Relaxed structures: La2ZrPd9

One point defect at a time was put into La2ZrPd9: Pd interstitial; La interstitial. The perfect cell has 24 atoms. Its lattice was held, and the atoms relaxed.

La2ZrPd9 (P4/mmm), relaxed in SG4 (VASP):
{"group": "P4/mmm", "cell": {"a": 4.082, "c": 12.289}, "sites": [["La", "2g", 0, 0, 0.3303], ["Pd", "1c", 0.5, 0.5, 0], ["Pd", "2e", 0, 0.5, 0.5], ["Pd", "2h", 0.5, 0.5, 0.3268], ["Pd", "4i", 0, 0.5, 0.1543], ["Zr", "1a", 0, 0, 0]]}

A neutral Pd interstitial in La2ZrPd9 (P4/mmm), 24-atom cell, relaxed in r2SCAN (VASP):
{"group": "I4mm", "cell": {"a": 5.842, "c": 24.875}, "sites": [["La", "4b", 0, 0.5, 0.1595], ["La", "4b", 0, 0.5, 0.3319], ["Pd", "2a", 0, 0, 0.0048], ["Pd", "2a", 0, 0, 0.16], ["Pd", "2a", 0, 0, 0.2807], ["Pd", "2a", 0, 0, 0.3774], ["Pd", "2a", 0, 0, 0.4966], ["Pd", "2a", 0, 0, 0.6538], ["Pd", "2a", 0, 0, 0.8353], ["Pd", "8c", 0.2234, 0.2234, 0.7405], ["Pd", "8c", 0.2301, 0.2301, 0.927], ["Pd", "8c", 0.2477, 0.2477, 0.5746], ["Zr", "4b", 0, 0.5, 0.0003]]}

A neutral Pd interstitial in La2ZrPd9 (P4/mmm), 24-atom cell, relaxed in PBEsol (VASP):
{"group": "I4mm", "cell": {"a": 5.777, "c": 24.596}, "sites": [["La", "4b", 0, 0.5, 0.1596], ["La", "4b", 0, 0.5, 0.3317], ["Pd", "2a", 0, 0, 0.0048], ["Pd", "2a", 0, 0, 0.1603], ["Pd", "2a", 0, 0, 0.281], ["Pd", "2a", 0, 0, 0.3774], ["Pd", "2a", 0, 0, 0.4966], ["Pd", "2a", 0, 0, 0.654], ["Pd", "2a", 0, 0, 0.8349], ["Pd", "8c", 0.2238, 0.2238, 0.7404], ["Pd", "8c", 0.2298, 0.2298, 0.9265], ["Pd", "8c", 0.2479, 0.2479, 0.5752], ["Zr", "4b", 0, 0.5, 0.0004]]}

A neutral Pd interstitial in La2ZrPd9 (P4/mmm), 24-atom cell, relaxed in SG4 (VASP):
{"group": "I4mm", "cell": {"a": 5.773, "c": 24.577}, "sites": [["La", "4b", 0, 0.5, 0.1596], ["La", "4b", 0, 0.5, 0.3316], ["Pd", "2a", 0, 0, 0.0047], ["Pd", "2a", 0, 0, 0.1605], ["Pd", "2a", 0, 0, 0.2811], ["Pd", "2a", 0, 0, 0.3775], ["Pd", "2a", 0, 0, 0.4966], ["Pd", "2a", 0, 0, 0.6541], ["Pd", "2a", 0, 0, 0.8347], ["Pd", "8c", 0.224, 0.224, 0.7403], ["Pd", "8c", 0.2297, 0.2297, 0.9264], ["Pd", "8c", 0.248, 0.248, 0.5753], ["Zr", "4b", 0, 0.5, 0.0004]]}

A neutral La interstitial in La2ZrPd9 (P4/mmm), 24-atom cell, relaxed in r2SCAN (VASP):
{"group": "I4/mmm", "cell": {"a": 5.842, "c": 24.875}, "sites": [["La", "2b", 0, 0, 0.5], ["La", "8g", 0, 0.5, 0.0914], ["Pd", "4e", 0, 0, 0.0941], ["Pd", "4e", 0, 0, 0.2541], ["Pd", "4e", 0, 0, 0.388], ["Pd", "8h", 0.2082, 0.2082, 0], ["Pd", "16m", 0.2397, 0.2397, 0.1773], ["Zr", "4d", 0, 0.5, 0.25]]}

A neutral La interstitial in La2ZrPd9 (P4/mmm), 24-atom cell, relaxed in PBEsol (VASP):
{"group": "I4/mmm", "cell": {"a": 5.777, "c": 24.596}, "sites": [["La", "2b", 0, 0, 0.5], ["La", "8g", 0, 0.5, 0.091], ["Pd", "4e", 0, 0, 0.0937], ["Pd", "4e", 0, 0, 0.2539], ["Pd", "4e", 0, 0, 0.389], ["Pd", "8h", 0.2084, 0.2084, 0], ["Pd", "16m", 0.2402, 0.2402, 0.1767], ["Zr", "4d", 0, 0.5, 0.25]]}

A neutral La interstitial in La2ZrPd9 (P4/mmm), 24-atom cell, relaxed in SG4 (VASP):
{"group": "I4/mmm", "cell": {"a": 5.773, "c": 24.577}, "sites": [["La", "2b", 0, 0, 0.5], ["La", "8g", 0, 0.5, 0.0909], ["Pd", "4e", 0, 0, 0.0936], ["Pd", "4e", 0, 0, 0.2538], ["Pd", "4e", 0, 0, 0.3893], ["Pd", "8h", 0.2086, 0.2086, 0], ["Pd", "16m", 0.2403, 0.2403, 0.1765], ["Zr", "4d", 0, 0.5, 0.25]]}
